Relaxed structures from a DFT study of Ni on B's site in BN (F-43m)

They can include metastable forms and reference structures, such as a clean host or a free molecule. Learned potentials proposed many of the starting structures, and made any amorphous part.

A periodic cell (B63N64Ni, charge -1, atomic moments summing to 1.8 μB), relaxed in r2SCAN:
128
Lattice="-7.2194 0 7.2194 0 7.2194 7.2194 -7.2194 7.2194 0" pbc="T T T"
N -2.707 2.706 2.709
N -4.513 4.512 2.708
N -6.319 6.319 2.706
N -8.119 8.119 2.706
B -5.42 1.799 3.62
B -3.61 3.609 3.613
B -5.419 5.418 3.609
B -1.8 5.419 3.62
B -7.219 7.219 3.605
B -9.02 9.02 3.609
N -4.513 2.705 4.516
N -6.317 4.513 4.513
N -2.706 4.512 4.516
N -8.123 6.316 4.512
N -4.514 6.317 4.512
N -9.926 8.121 4.512
N -6.316 8.122 4.512
N -8.121 9.925 4.512
B -5.419 3.608 5.42
B -7.22 5.414 5.415
B -3.608 5.418 5.419
B -9.025 7.218 5.415
B -5.414 7.22 5.415
B -10.83 9.019 5.42
B -7.219 9.024 5.415
B -9.019 10.83 5.42
N -6.321 2.709 6.32
N -8.123 4.513 6.316
N -4.513 4.513 6.317
N -9.925 6.315 6.316
N -6.317 6.317 6.318
N -2.71 6.32 6.321
N -11.729 8.117 6.32
N -8.121 8.12 6.319
N -4.514 8.123 6.316
N -9.926 9.926 6.317
N -6.316 9.924 6.316
N -8.117 11.728 6.321
B -7.222 3.606 7.223
B -9.025 5.412 7.221
B -5.413 5.413 7.223
B -10.832 7.216 7.223
B -7.219 7.218 7.222
B -3.606 7.222 7.223
B -12.621 9.037 7.248
B -9.025 9.024 7.223
B -5.413 9.025 7.221
B -10.829 10.829 7.226
B -7.216 10.831 7.224
B -9.036 12.62 7.247
N -8.123 2.712 8.121
N -9.925 4.513 8.124
N -6.317 4.514 8.123
N -11.726 6.315 8.121
N -8.121 6.316 8.123
N -4.513 6.317 8.123
N -9.925 8.121 8.123
N -6.317 8.121 8.122
N -2.712 8.123 8.122
N -11.712 9.946 8.123
N -8.122 9.924 8.123
N -4.513 9.925 8.124
N -9.946 11.712 8.122
N -6.316 11.726 8.121
N -13.423 8.236 8.241
N -8.235 13.42 8.243
B -9.021 3.609 9.024
B -10.829 5.416 9.024
B -7.22 5.413 9.029
B -12.621 7.241 9.036
B -9.025 7.218 9.029
B -5.413 7.219 9.029
B -14.416 9.036 9.036
B -10.827 9.027 9.028
B -7.219 9.024 9.029
B -3.61 9.021 9.024
B -12.631 10.831 9.028
B -9.028 10.826 9.029
B -5.418 10.828 9.024
B -10.832 12.63 9.029
B -7.242 12.62 9.037
B -9.036 14.416 9.037
N -8.123 4.514 9.929
N -9.925 6.315 9.929
N -6.316 6.316 9.927
N -11.711 8.123 9.945
N -8.122 8.122 9.926
N -4.514 8.122 9.929
N -13.535 9.946 9.944
N -9.927 9.927 9.924
N -6.316 9.924 9.93
N -11.731 11.73 9.924
N -8.124 11.711 9.944
N -9.946 13.534 9.944
B -10.832 7.224 10.828
B -7.219 7.219 10.839
B -12.631 9.026 10.83
B -9.03 9.03 10.825
B -14.432 10.826 10.828
B -10.829 10.828 10.827
B -7.226 10.832 10.828
B -12.628 12.627 10.824
B -9.027 12.631 10.831
B -10.826 14.432 10.828
N -8.115 6.323 11.74
N -9.955 8.128 11.704
N -6.323 8.115 11.74
N -11.732 9.926 11.726
N -8.128 9.955 11.704
N -13.53 11.702 11.704
N -9.926 11.731 11.726
N -11.703 13.529 11.704
B -9.054 7.255 12.62
B -10.836 9.033 12.631
B -7.257 9.054 12.62
B -12.625 10.821 12.631
B -9.033 10.835 12.631
B -14.401 12.603 12.621
B -10.822 12.624 12.631
B -12.604 14.401 12.62
N -8.294 8.295 13.403
N -13.365 13.363 13.405
N -9.959 9.958 13.536
N -11.699 11.698 13.535
Ni -7.22 7.22 14.348
B -9.053 9.053 14.415
B -10.829 10.829 14.433
B -12.604 12.604 14.415

A periodic cell (B63N64Ni, charge +1, atomic moments summing to 1.8 μB), relaxed in r2SCAN:
128
Lattice="-7.2194 0 7.2194 0 7.2194 7.2194 -7.2194 7.2194 0" pbc="T T T"
B -3.61 3.609 0.001
B -1.832 0.008 1.838
B -3.613 1.808 1.808
B -0.007 1.837 1.841
B -5.41 3.605 1.808
B -1.809 3.614 1.808
B -7.211 5.382 1.84
B -3.607 5.41 1.807
B -5.387 7.211 1.839
N -2.707 2.707 2.708
N -4.512 4.511 2.709
N -6.316 6.314 2.717
N -8.123 8.123 2.717
B -3.61 0.007 3.61
B -5.412 1.806 3.606
B -1.81 1.809 3.619
B -7.212 3.609 3.61
B -3.609 3.609 3.61
B -0.006 3.609 3.61
B -9.025 5.412 3.62
B -5.409 5.409 3.619
B -1.807 5.412 3.606
B -7.219 7.219 3.621
B -3.61 7.212 3.61
B -5.413 9.026 3.62
N -4.513 2.706 4.512
N -6.315 4.51 4.514
N -2.707 4.512 4.512
N -8.123 6.315 4.514
N -4.51 6.315 4.514
N -9.928 8.123 4.515
N -6.316 8.122 4.514
N -8.124 9.927 4.514
B -3.609 1.807 5.413
B -9.027 3.616 5.414
B -5.412 3.611 5.413
B -1.807 3.607 5.413
B -10.823 5.41 5.414
B -7.218 5.414 5.418
B -3.611 5.412 5.413
B -9.024 7.22 5.418
B -5.414 7.218 5.418
B -7.221 9.024 5.418
B -3.616 9.027 5.414
B -5.411 10.822 5.414
N -6.321 2.707 6.316
N -8.122 4.512 6.316
N -4.511 4.511 6.317
N -9.928 6.316 6.316
N -6.317 6.316 6.317
N -2.705 6.32 6.317
N -11.734 8.118 6.317
N -8.122 8.121 6.317
N -4.511 8.121 6.316
N -9.927 9.926 6.317
N -6.316 9.926 6.316
N -8.118 11.731 6.316
B -5.398 1.823 7.206
B -7.221 3.613 7.221
B -3.61 3.609 7.205
B -9.024 5.415 7.221
B -5.415 5.415 7.22
B -1.821 5.395 7.206
B -10.826 7.217 7.221
B -7.219 7.219 7.221
B -3.612 7.221 7.221
B -9.023 9.022 7.22
B -5.414 9.023 7.221
B -7.218 10.824 7.221
N -8.122 2.71 8.121
N -9.927 4.512 8.121
N -6.317 4.512 8.121
N -11.731 6.316 8.12
N -8.122 6.316 8.121
N -4.511 6.317 8.121
N -9.927 8.121 8.121
N -6.316 8.121 8.121
N -2.707 8.122 8.12
N -11.721 9.937 8.13
N -8.121 9.926 8.121
N -4.512 9.925 8.121
N -9.937 11.72 8.13
N -6.317 11.728 8.121
N -13.435 8.228 8.26
N -8.222 13.43 8.257
B -5.416 3.619 9.027
B -7.222 5.415 9.024
B -3.618 5.416 9.026
B -9.023 7.217 9.023
B -5.415 7.221 9.024
B -10.82 9.022 9.027
B -7.217 9.022 9.024
B -9.022 10.819 9.027
N -8.124 4.511 9.925
N -9.927 6.315 9.925
N -6.317 6.317 9.923
N -11.715 8.125 9.943
N -8.122 8.121 9.923
N -4.512 8.123 9.925
N -13.533 9.944 9.944
N -9.927 9.926 9.925
N -6.315 9.926 9.925
N -11.731 11.731 9.924
N -8.125 11.713 9.944
N -9.943 13.532 9.943
B -5.413 5.412 10.819
B -7.22 7.219 10.822
B -9.025 9.025 10.82
B -10.829 10.829 10.828
N -8.121 6.317 11.726
N -9.944 8.126 11.711
N -6.318 8.121 11.726
N -11.73 9.927 11.73
N -8.126 9.945 11.71
N -13.532 11.711 11.71
N -9.927 11.73 11.73
N -11.714 13.531 11.711
B -7.213 5.383 12.597
B -9.051 7.224 12.599
B -5.388 7.214 12.599
B -7.225 9.054 12.597
N -8.245 8.248 13.412
N -13.415 13.407 13.412
N -9.945 9.945 13.535
N -11.713 11.712 13.535
Ni -7.218 7.22 14.426
B -9.054 9.056 14.43
B -12.604 12.601 14.43

A periodic cell (B63N64Ni, charge +3), relaxed in r2SCAN:
128
Lattice="-7.2194 0 7.2194 0 7.2194 7.2194 -7.2194 7.2194 0" pbc="T T T"
B -1.836 1.838 0.015
B -3.61 3.609 0.009
B -5.383 5.38 0.016
Ni -7.219 7.219 0.048
B -1.843 0.019 1.835
B -3.618 1.811 1.809
B -0.017 1.848 1.839
B -5.407 3.599 1.809
B -1.812 3.619 1.809
B -7.202 5.369 1.839
B -3.602 5.406 1.809
B -5.376 7.199 1.836
N -2.707 2.707 2.705
N -4.512 4.511 2.705
N -6.319 6.317 2.706
N -8.12 8.12 2.706
B -3.612 0.02 3.611
B -5.407 1.811 3.599
B -1.812 1.811 3.614
B -7.2 3.606 3.612
B -3.609 3.609 3.606
B -0.019 3.612 3.611
B -9.024 5.412 3.622
B -5.408 5.407 3.614
B -1.813 5.407 3.599
B -7.219 7.219 3.617
B -3.607 7.199 3.611
B -5.415 9.025 3.622
N -4.511 2.707 4.509
N -6.315 4.511 4.51
N -2.708 4.51 4.509
N -8.122 6.316 4.511
N -4.513 6.315 4.509
N -9.927 8.123 4.51
N -6.317 8.122 4.511
N -8.123 9.926 4.509
B -5.387 0.027 5.382
B -7.192 1.836 5.381
B -3.602 1.812 5.404
B -9.023 3.615 5.419
B -5.406 3.619 5.404
B -1.813 3.599 5.404
B -10.822 5.414 5.419
B -7.217 5.417 5.415
B -3.618 5.407 5.403
B -0.027 5.383 5.381
B -9.022 7.22 5.415
B -5.417 7.217 5.415
B -1.832 7.191 5.383
B -7.222 9.021 5.416
B -3.616 9.024 5.419
B -5.416 10.822 5.419
N -6.314 2.714 6.315
N -8.121 4.513 6.316
N -4.511 4.512 6.313
N -9.927 6.317 6.316
N -6.316 6.316 6.315
N -2.712 6.314 6.314
N -11.726 8.124 6.314
N -8.123 8.121 6.315
N -4.512 8.12 6.316
N -9.927 9.926 6.313
N -6.317 9.925 6.316
N -8.125 11.723 6.314
B -5.373 1.847 7.191
B -7.218 3.623 7.218
B -3.61 3.609 7.192
B -9.022 5.417 7.22
B -5.416 5.417 7.216
B -1.846 5.371 7.191
B -10.818 7.22 7.218
B -7.219 7.219 7.217
B -3.62 7.218 7.218
B -9.022 9.02 7.217
B -5.417 9.02 7.22
B -7.221 10.814 7.218
N -8.12 2.712 8.121
N -9.926 4.512 8.122
N -6.316 4.513 8.121
N -11.729 6.317 8.12
N -8.121 6.317 8.121
N -4.512 6.316 8.121
N -9.927 8.121 8.121
N -6.317 8.12 8.122
N -2.71 8.121 8.12
N -11.713 9.946 8.135
N -8.123 9.924 8.122
N -4.512 9.925 8.122
N -9.946 11.711 8.134
N -6.318 11.725 8.12
N -13.407 8.258 8.231
N -8.25 13.4 8.23
B -5.416 3.625 9.026
B -7.222 5.418 9.021
B -3.623 5.415 9.025
B -9.022 7.217 9.021
B -5.417 7.221 9.021
B -10.815 9.023 9.025
B -7.217 9.02 9.021
B -9.023 10.814 9.025
N -8.123 4.513 9.927
N -9.927 6.315 9.925
N -6.318 6.318 9.927
N -11.715 8.131 9.943
N -8.121 8.12 9.927
N -4.512 8.122 9.926
N -13.528 9.945 9.945
N -9.925 9.925 9.931
N -6.316 9.925 9.926
N -11.732 11.732 9.931
N -8.13 11.711 9.945
N -9.942 13.526 9.943
B -5.419 5.417 10.821
B -7.219 7.219 10.816
B -9.02 9.02 10.821
B -10.829 10.828 10.832
N -8.124 6.315 11.727
N -9.936 8.129 11.723
N -6.315 8.123 11.727
N -11.73 9.928 11.736
N -8.128 9.935 11.723
N -13.53 11.722 11.723
N -9.928 11.729 11.736
N -11.722 13.528 11.723
N -8.213 8.219 13.432
N -13.444 13.438 13.432
N -9.936 9.937 13.536
N -11.722 11.72 13.535

A periodic cell (B63N64Ni, charge +3, atomic moments summing to 1.7 μB), relaxed in r2SCAN:
128
Lattice="-7.2194 0 7.2194 0 7.2194 7.2194 -7.2194 7.2194 0" pbc="T T T"
B -1.849 1.85 0.002
B -3.61 3.609 0.002
B -5.37 5.368 0.002
B -1.837 0.017 1.827
B -0.015 1.839 1.829
B -1.809 3.618 1.807
B -7.204 5.378 1.829
B -3.602 5.409 1.807
B -5.383 7.201 1.827
N -2.707 2.707 2.711
N -4.511 4.511 2.711
N -6.318 6.316 2.707
N -8.121 8.121 2.707
B -3.61 0.012 3.607
B -5.412 1.807 3.608
B -1.809 1.809 3.611
B -7.209 3.609 3.607
B -3.609 3.609 3.608
B -0.01 3.609 3.607
B -9.024 5.413 3.614
B -5.41 5.41 3.611
B -1.807 5.411 3.608
B -7.219 7.219 3.611
B -3.609 7.207 3.607
B -5.415 9.024 3.614
N -4.511 2.708 4.515
N -6.316 4.513 4.513
N -2.708 4.511 4.516
N -8.121 6.317 4.512
N -4.513 6.316 4.513
N -9.925 8.122 4.514
N -6.317 8.121 4.512
N -8.123 9.924 4.513
B -5.381 0.008 5.389
B -7.214 1.842 5.387
B -3.603 1.809 5.408
B -9.028 3.62 5.411
B -5.41 3.617 5.407
B -1.809 3.601 5.407
B -10.819 5.41 5.412
B -7.218 5.417 5.41
B -3.616 5.41 5.408
B -9.022 7.219 5.41
B -5.417 7.218 5.41
B -1.839 7.211 5.388
B -7.22 9.021 5.41
B -3.62 9.028 5.412
B -5.411 10.818 5.411
B -7.225 12.596 5.387
N -6.318 2.714 6.318
N -8.123 4.514 6.32
N -4.513 4.513 6.317
N -9.924 6.316 6.32
N -6.318 6.317 6.321
N -2.713 6.317 6.318
N -11.725 8.121 6.319
N -8.121 8.12 6.321
N -4.514 8.121 6.32
N -9.925 9.925 6.317
N -6.316 9.923 6.32
N -8.121 11.724 6.318
B -5.382 1.838 7.196
B -7.22 3.621 7.217
B -3.61 3.609 7.199
B -9.022 5.417 7.218
B -5.416 5.416 7.215
B -1.837 5.38 7.197
B -10.819 7.218 7.217
B -7.219 7.219 7.215
B -3.62 7.22 7.218
B -9.022 9.021 7.215
B -5.416 9.021 7.218
B -7.219 10.817 7.217
N -8.125 2.716 8.123
N -9.926 4.513 8.128
N -6.318 4.514 8.126
N -11.724 6.313 8.123
N -8.121 6.317 8.129
N -4.514 6.317 8.126
N -9.925 8.12 8.126
N -6.317 8.121 8.129
N -2.714 8.125 8.123
N -11.716 9.942 8.133
N -8.121 9.924 8.126
N -4.513 9.925 8.128
N -9.942 11.715 8.133
N -6.313 11.721 8.123
N -13.425 8.235 8.228
N -8.233 13.422 8.228
B -5.415 3.621 9.024
B -7.22 5.417 9.022
B -3.621 5.415 9.023
B -9.021 7.218 9.022
B -5.417 7.22 9.022
B -10.817 9.023 9.024
B -7.218 9.021 9.022
B -3.618 9.028 9.027
B -9.023 10.817 9.024
B -5.41 10.82 9.027
N -8.123 4.513 9.933
N -9.925 6.315 9.933
N -6.317 6.317 9.934
N -11.719 8.127 9.939
N -8.121 8.12 9.934
N -4.513 8.123 9.933
N -13.532 9.939 9.939
N -9.927 9.926 9.929
N -6.316 9.924 9.933
N -11.731 11.731 9.929
N -8.126 11.717 9.94
N -9.939 13.53 9.939
B -5.414 5.412 10.819
B -7.219 7.219 10.826
B -9.025 9.026 10.819
B -10.829 10.828 10.826
N -8.119 6.318 11.74
N -9.943 8.13 11.721
N -6.319 8.12 11.741
N -11.732 9.925 11.731
N -8.129 9.944 11.719
N -13.529 11.712 11.719
N -9.926 11.732 11.731
N -11.715 13.527 11.721
N -8.254 8.258 13.44
N -13.403 13.399 13.44
N -9.949 9.949 13.537
N -11.709 11.708 13.537
Ni -7.219 7.219 14.418

A periodic cell (B63N64Ni, charge -3), relaxed in r2SCAN:
128
Lattice="-7.2194 0 7.2194 0 7.2194 7.2194 -7.2194 7.2194 0" pbc="T T T"
N -2.711 2.702 2.701
N -4.519 4.51 2.7
N -6.322 6.317 2.711
N -8.123 8.116 2.711
B -3.614 3.607 3.607
B -5.427 5.42 3.602
B -7.223 7.216 3.597
B -9.019 9.013 3.602
N -4.518 2.703 4.508
N -6.321 4.51 4.508
N -2.71 4.51 4.509
N -8.127 6.312 4.51
N -4.517 6.315 4.508
N -9.929 8.119 4.508
N -6.32 8.12 4.51
N -8.125 9.922 4.508
B -5.426 3.602 5.421
B -7.226 5.408 5.408
B -3.609 5.42 5.421
B -9.032 7.213 5.408
B -5.415 7.219 5.409
B -10.838 9.012 5.421
B -7.221 9.024 5.409
B -9.019 10.831 5.421
N -6.322 2.713 6.315
N -8.127 4.511 6.311
N -4.516 4.509 6.313
N -9.928 6.313 6.312
N -6.321 6.314 6.313
N -2.72 6.315 6.315
N -11.726 8.118 6.315
N -8.126 8.118 6.314
N -4.518 8.121 6.311
N -9.93 9.923 6.313
N -6.319 9.922 6.311
N -8.123 11.718 6.316
B -7.223 3.596 7.217
B -9.031 5.407 7.214
B -5.414 5.408 7.22
B -10.844 7.216 7.217
B -7.224 7.216 7.216
B -3.604 7.216 7.217
B -12.648 9.011 7.246
B -9.032 9.025 7.22
B -5.416 9.024 7.214
B -10.833 10.825 7.231
B -7.223 10.836 7.218
B -9.017 12.641 7.246
N -8.122 2.712 8.115
N -9.929 4.51 8.117
N -6.319 4.511 8.119
N -11.727 6.317 8.116
N -8.126 6.314 8.117
N -4.517 6.312 8.12
N -9.928 8.119 8.119
N -6.322 8.118 8.116
N -2.719 8.115 8.115
N -11.711 9.948 8.119
N -8.128 9.922 8.12
N -4.516 9.923 8.116
N -9.955 11.704 8.118
N -6.324 11.721 8.115
N -13.393 8.268 8.269
N -8.274 13.384 8.27
B -9.019 3.602 9.013
B -10.837 5.42 9.013
B -7.221 5.408 9.025
B -12.65 7.246 9.01
B -9.031 7.219 9.026
B -5.415 7.214 9.025
B -14.414 9.009 9.01
B -10.837 9.026 9.028
B -7.226 9.025 9.025
B -3.609 9.012 9.012
B -12.632 10.822 9.028
B -9.035 10.83 9.029
B -5.428 10.829 9.012
B -10.829 12.623 9.029
B -7.251 12.644 9.01
B -9.016 14.406 9.011
N -8.125 4.51 9.921
N -9.93 6.314 9.922
N -6.319 6.312 9.92
N -11.709 8.12 9.948
N -8.127 8.121 9.921
N -4.516 8.117 9.921
N -13.538 9.949 9.949
N -9.932 9.923 9.923
N -6.322 9.923 9.922
N -11.736 11.727 9.923
N -8.128 11.702 9.949
N -9.957 13.531 9.948
B -9.019 5.42 10.831
B -10.833 7.232 10.827
B -7.222 7.216 10.836
B -12.632 9.027 10.823
B -9.034 9.027 10.831
B -5.427 9.011 10.83
B -14.427 10.825 10.827
B -10.833 10.826 10.828
B -7.239 10.827 10.828
B -12.633 12.624 10.832
B -9.034 12.625 10.823
B -10.832 14.42 10.828
N -8.123 6.316 11.718
N -9.955 8.119 11.702
N -6.323 8.116 11.719
N -11.735 9.924 11.726
N -8.127 9.949 11.702
N -13.54 11.702 11.701
N -9.931 11.728 11.727
N -11.709 13.532 11.701
B -9.016 7.243 12.645
B -10.829 9.027 12.625
B -7.251 9.009 12.645
B -12.632 10.831 12.626
B -9.034 10.822 12.627
B -14.415 12.644 12.645
B -10.837 12.625 12.627
B -12.649 14.407 12.644
N -8.279 8.272 13.382
N -13.386 13.378 13.381
N -9.957 9.949 13.531
N -11.708 11.701 13.531
Ni -7.221 7.216 14.423
B -9.014 9.007 14.409
B -10.832 10.826 14.419
B -12.652 12.646 14.409

A periodic cell (B63N64Ni, charge -2, atomic moments summing to 0.9 μB), relaxed in r2SCAN:
128
Lattice="-7.2194 0 7.2194 0 7.2194 7.2194 -7.2194 7.2194 0" pbc="T T T"
N -2.706 2.706 2.706
N -4.514 4.513 2.705
N -6.319 6.318 2.715
N -8.12 8.119 2.715
B -3.61 3.609 3.61
B -5.421 5.42 3.609
B -7.219 7.219 3.606
B -9.018 9.017 3.609
N -4.513 2.706 4.513
N -6.317 4.511 4.513
N -2.706 4.512 4.513
N -8.123 6.315 4.515
N -4.511 6.317 4.513
N -9.928 8.121 4.513
N -6.316 8.122 4.515
N -8.122 9.926 4.513
B -5.421 3.605 5.422
B -7.221 5.412 5.414
B -3.603 5.421 5.422
B -9.027 7.218 5.415
B -5.411 7.22 5.414
B -10.835 9.017 5.422
B -7.218 9.026 5.414
B -9.017 10.833 5.422
N -6.319 2.71 6.32
N -8.123 4.513 6.315
N -4.51 4.511 6.318
N -9.925 6.315 6.316
N -6.317 6.317 6.317
N -2.706 6.32 6.321
N -11.733 8.117 6.321
N -8.121 8.121 6.318
N -4.513 8.123 6.316
N -9.928 9.926 6.317
N -6.316 9.925 6.315
N -8.119 11.728 6.32
B -7.22 3.601 7.222
B -9.028 5.411 7.22
B -5.411 5.412 7.222
B -10.839 7.217 7.222
B -7.219 7.219 7.221
B -3.6 7.22 7.222
B -9.027 9.026 7.222
B -5.411 9.027 7.22
B -10.829 10.828 7.232
B -7.218 10.836 7.222
B -12.632 9.03 7.256
B -9.025 12.627 7.256
N -8.119 2.713 8.118
N -9.927 4.511 8.121
N -6.316 4.514 8.122
N -11.729 6.319 8.117
N -8.122 6.317 8.12
N -4.514 6.316 8.122
N -9.925 8.122 8.122
N -6.317 8.121 8.12
N -2.71 8.118 8.117
N -11.71 9.948 8.127
N -8.123 9.923 8.122
N -4.511 9.926 8.12
N -9.948 11.71 8.126
N -6.319 11.726 8.118
N -13.409 8.258 8.275
N -8.249 13.398 8.275
B -9.018 3.606 9.018
B -10.833 5.42 9.018
B -7.219 5.411 9.027
B -12.634 7.246 9.031
B -9.027 7.219 9.028
B -5.411 7.219 9.027
B -14.412 9.027 9.031
B -10.828 9.026 9.031
B -7.219 9.026 9.028
B -3.605 9.018 9.018
B -12.631 10.83 9.032
B -9.027 10.827 9.032
B -5.42 10.831 9.018
B -10.83 12.63 9.032
B -7.246 12.63 9.031
B -9.023 14.411 9.031
N -8.122 4.512 9.926
N -9.927 6.316 9.926
N -6.315 6.315 9.922
N -8.123 8.123 9.922
N -4.511 8.121 9.925
N -9.928 9.927 9.926
N -6.316 9.926 9.926
N -11.731 11.73 9.926
N -9.951 13.533 9.95
N -11.707 8.124 9.95
N -13.535 9.951 9.951
N -8.123 11.705 9.951
B -9.018 5.421 10.833
B -10.83 7.23 10.83
B -7.219 7.219 10.835
B -12.63 9.029 10.831
B -9.029 9.03 10.828
B -5.421 9.017 10.833
B -14.426 10.827 10.829
B -10.829 10.829 10.83
B -7.232 10.83 10.829
B -12.629 12.627 10.828
B -9.028 12.628 10.831
B -10.828 14.427 10.83
N -8.118 6.32 11.723
N -9.953 8.126 11.704
N -6.32 8.118 11.723
N -11.731 9.927 11.728
N -8.124 9.955 11.702
N -13.534 11.702 11.702
N -9.927 11.731 11.729
N -11.704 13.531 11.704
B -9.028 7.254 12.623
B -10.83 9.031 12.63
B -7.254 9.032 12.623
B -12.627 10.827 12.629
B -9.031 10.83 12.63
B -14.404 12.625 12.623
B -10.828 12.626 12.631
B -12.629 14.402 12.622
N -8.271 8.281 13.375
N -13.386 13.376 13.375
N -9.953 9.952 13.532
N -11.705 11.704 13.532
Ni -7.219 7.218 14.425
B -9.02 9.023 14.408
B -10.829 10.828 14.424
B -12.638 12.633 14.408

A periodic cell (B63N64Ni, atomic moments summing to 2.6 μB), relaxed in r2SCAN:
128
Lattice="-7.2194 0 7.2194 0 7.2194 7.2194 -7.2194 7.2194 0" pbc="T T T"
Ni -7.22 7.219 0.009
B -3.612 1.806 1.806
B -1.804 3.61 1.805
B -3.607 5.413 1.806
N -2.706 2.706 2.706
N -4.513 4.512 2.705
N -6.318 6.318 2.705
N -8.12 8.12 2.706
B -3.61 -0.001 3.61
B -3.61 3.609 3.61
B -5.416 5.414 3.612
B -1.803 5.415 3.611
B -7.219 7.219 3.611
B -3.609 7.219 3.611
B -9.023 9.024 3.612
B -5.41 9.027 3.616
N -4.512 2.707 4.511
N -6.317 4.511 4.511
N -2.707 4.511 4.511
N -8.123 6.315 4.511
N -4.513 6.316 4.511
N -9.926 8.121 4.511
N -6.316 8.122 4.511
N -8.121 9.926 4.511
B -5.415 3.61 5.415
B -10.822 5.409 5.412
B -7.219 5.415 5.416
B -3.612 5.413 5.414
B -9.024 7.219 5.416
B -5.415 7.219 5.415
B -10.827 9.024 5.414
B -7.219 9.023 5.416
B -3.616 9.028 5.412
B -9.023 10.827 5.415
B -5.41 10.823 5.412
N -6.318 2.706 6.317
N -8.122 4.511 6.315
N -4.512 4.511 6.315
N -9.926 6.316 6.315
N -6.316 6.316 6.316
N -2.709 6.317 6.317
N -11.73 8.12 6.317
N -8.122 8.121 6.317
N -4.513 8.122 6.315
N -9.926 9.927 6.314
N -6.316 9.927 6.315
N -8.12 11.731 6.317
B -7.219 3.609 7.22
B -9.024 5.414 7.22
B -5.414 5.414 7.22
B -10.828 7.218 7.22
B -7.219 7.218 7.22
B -3.61 7.219 7.22
B -9.025 9.024 7.22
B -5.415 9.024 7.22
B -12.607 9.05 7.232
B -10.829 10.829 7.221
B -7.219 10.828 7.221
B -9.051 12.607 7.232
N -8.121 2.706 8.119
N -9.925 4.511 8.121
N -6.316 4.511 8.121
N -11.73 6.317 8.119
N -8.122 6.316 8.121
N -4.512 6.316 8.121
N -9.926 8.122 8.121
N -6.317 8.121 8.121
N -2.709 8.121 8.119
N -11.711 9.946 8.124
N -8.122 9.926 8.121
N -4.513 9.926 8.121
N -9.947 11.711 8.124
N -6.318 11.732 8.119
N -13.409 8.246 8.246
N -8.249 13.411 8.247
B -7.219 5.414 9.025
B -9.024 7.218 9.025
B -5.415 7.219 9.025
B -10.821 9.027 9.029
B -7.219 9.024 9.025
B -12.63 10.835 9.029
B -9.028 10.821 9.029
B -5.416 10.827 9.024
B -10.837 12.629 9.03
B -12.604 7.232 9.053
B -14.422 9.05 9.05
B -7.236 12.607 9.051
B -9.054 14.426 9.053
N -8.123 4.512 9.926
N -9.925 6.315 9.926
N -6.316 6.316 9.925
N -11.709 8.124 9.947
N -8.122 8.122 9.925
N -4.513 8.123 9.926
N -13.534 9.946 9.945
N -9.926 9.926 9.927
N -6.316 9.925 9.926
N -11.732 11.731 9.927
N -8.124 11.711 9.945
N -9.948 13.533 9.946
B -7.219 7.219 10.83
B -9.027 9.027 10.824
B -5.416 9.023 10.83
B -14.436 10.829 10.83
B -10.829 10.829 10.83
B -7.222 10.828 10.83
B -12.631 12.63 10.825
B -9.028 12.63 10.836
N -8.119 6.318 11.732
N -9.947 8.125 11.71
N -6.319 8.119 11.732
N -11.732 9.927 11.73
N -8.124 9.946 11.711
N -13.534 11.711 11.711
N -9.926 11.73 11.73
N -11.71 13.532 11.71
B -9.053 7.233 12.607
B -7.237 9.049 12.609
B -9.029 10.834 12.632
B -14.421 12.608 12.609
B -12.605 14.423 12.607
N -8.246 8.242 13.412
N -13.413 13.415 13.413
N -9.947 9.945 13.534
N -11.711 11.711 13.534
B -9.052 9.05 14.422
B -10.829 10.828 14.437
B -12.606 12.606 14.421
